Relaxed structures: Ni4GeSi3

A uniaxial stress strained Ni4GeSi3 along [001]. Positive strain is tensile. Indices refer to the conventional cell of the ordered crystal (Pm). The atoms and the rest of the lattice relaxed, so that the only stress is the imposed one.

Ni4GeSi3 (Pm), -0.75% uniaxial strain along [001], relaxed in LDA:
{"group": "Pm", "cell": {"a": 5.097, "b": 3.376, "c": 5.481, "beta": 90.09}, "sites": [["Ge", "1a", 0.6823, 0, 0.0914], ["Ni", "1a", 0.0125, 0, 0.8064], ["Ni", "1a", 0.5072, 0, 0.6851], ["Ni", "1b", 0.4846, 0.5, 0.3191], ["Ni", "1b", 0.9993, 0.5, 0.1909], ["Si", "1a", 0.1805, 0, 0.413], ["Si", "1b", 0.3154, 0.5, 0.9069], ["Si", "1b", 0.8181, 0.5, 0.5873]]}

Ni4GeSi3 (Pm), +0.75% uniaxial strain along [001], relaxed in LDA:
{"group": "Pm", "cell": {"a": 5.086, "b": 3.353, "c": 5.563, "beta": 90.04}, "sites": [["Ge", "1a", 0.683, 0, 0.0885], ["Ni", "1a", 0.0118, 0, 0.8049], ["Ni", "1a", 0.5066, 0, 0.6861], ["Ni", "1b", 0.4856, 0.5, 0.318], ["Ni", "1b", 0.9999, 0.5, 0.1926], ["Si", "1a", 0.1815, 0, 0.4155], ["Si", "1b", 0.3143, 0.5, 0.9095], ["Si", "1b", 0.8172, 0.5, 0.5848]]}

Ni4GeSi3 (Pm), +1.5% uniaxial strain along [001], relaxed in LDA:
{"group": "Pm", "cell": {"a": 5.083, "b": 3.339, "c": 5.605, "beta": 90.01}, "sites": [["Ge", "1a", 0.6834, 0, 0.087], ["Ni", "1a", 0.0115, 0, 0.8042], ["Ni", "1a", 0.5062, 0, 0.6866], ["Ni", "1b", 0.0003, 0.5, 0.1934], ["Ni", "1b", 0.4861, 0.5, 0.3175], ["Si", "1a", 0.182, 0, 0.4169], ["Si", "1b", 0.3137, 0.5, 0.9109], ["Si", "1b", 0.8168, 0.5, 0.5835]]}

Ni4GeSi3 (Pm), +1.5% uniaxial strain along [001], other dimensions held, relaxed in LDA:
{"group": "Pm", "cell": {"a": 5.091, "b": 3.365, "c": 5.605, "beta": 90.07}, "sites": [["Ge", "1a", 0.6838, 0, 0.0879], ["Ni", "1a", 0.0114, 0, 0.8038], ["Ni", "1a", 0.5061, 0, 0.6869], ["Ni", "1b", 0.0004, 0.5, 0.1937], ["Ni", "1b", 0.4863, 0.5, 0.3172], ["Si", "1a", 0.1823, 0, 0.416], ["Si", "1b", 0.3133, 0.5, 0.91], ["Si", "1b", 0.8165, 0.5, 0.5844]]}
